Orthorhombic BeZn3SeTe2S from first principles

This crystal was modelled from MgZn3SeTe3 (Pmm2; itself made from ZnTe by substitution) by replacing Mg by Be, then replacing 33.3% of the Te by S in an ordered pattern.

How was it computed?
Our DFT code relaxed the cell in r2SCAN, with our DFT code's soft PAW datasets, plane waves to 500 eV, Gaussian smearing of 0.02 eV. A copy was also relaxed with the hybrid HSE06 (our DFT code) and PBEsol (our DFT code).

Computing times, on virtual CPUs of a shared AMD EPYC server
Method | k-points | One run
r2SCAN (our DFT code) | 7×3×5 | 46 s on 1 CPU
PBEsol (our DFT code) | 7×3×5 | 34 s on 1 CPU
r2SCAN+D3(BJ) (our DFT code) | 7×3×5 | 28 s on 1 CPU
DD-r2SCANH (VASP) | 4×2×3 | not given
HSE06 (our DFT code) | 4×2×3 | 64 s on 1 CPU
One run is the wall time to compute the 8-atom cell from scratch, at fixed geometry with those k-points, plus any analysis of its bands, orbitals and charges, which differs between methods. One run of DD-r2SCANH (VASP) leaves out the run for its permittivity. Semilocal runs correct the energies, forces and stresses of HSE06 (our DFT code) for a coarse k-mesh, and a single run's time leaves them out.

Spin-orbit coupling is left out of the properties listed below, though the crystal holds Te. The formation energy's elemental references include the S8 molecule. The HSE06 k-mesh is coarse, which can put its gap about 0.05 eV off.

What does the calculation predict?
Property | r2SCAN | HSE06 | PBEsol
Band gap (eV) | 1.72 | 2.15 | 1.20
Formation energy (eV/atom) | −0.685 | −0.706 | −0.533
Volume per atom (Å³) | 23.23 | 23.46 | 22.72
Mean static permittivity | 9.7 | n/a | n/a
Bulk modulus (GPa) | n/a | 60 | 62

In r2SCAN the gap is direct; the valence edge is mainly Te p.

What is known of its stability?
At 0 K, r2SCAN finds no imaginary vibration at the zone centre. Its r2SCAN energy of mixing from BeZn3SeTe3 and BeZn3SeS3 in the Pmm2 structure is +35 meV/atom.

Where are the atoms?
data_BeZn3SeTe2S
_symmetry_space_group_name_H-M 'Pmm2'
_symmetry_Int_Tables_number 25
_cell_length_a 4.029
_cell_length_b 8.093
_cell_length_c 5.699
_cell_angle_alpha 90
_cell_angle_beta 90
_cell_angle_gamma 90
loop_
_atom_site_label
_atom_site_fract_x
_atom_site_fract_y
_atom_site_fract_z
Be1 0.5 0.5 0.0117
Zn1 0 0.2492 0.4743
Zn2 0.5 0 0.0361
Se1 0 0.5 0.2206
S1 0 0 0.2588
Te1 0.5 0.2583 0.7621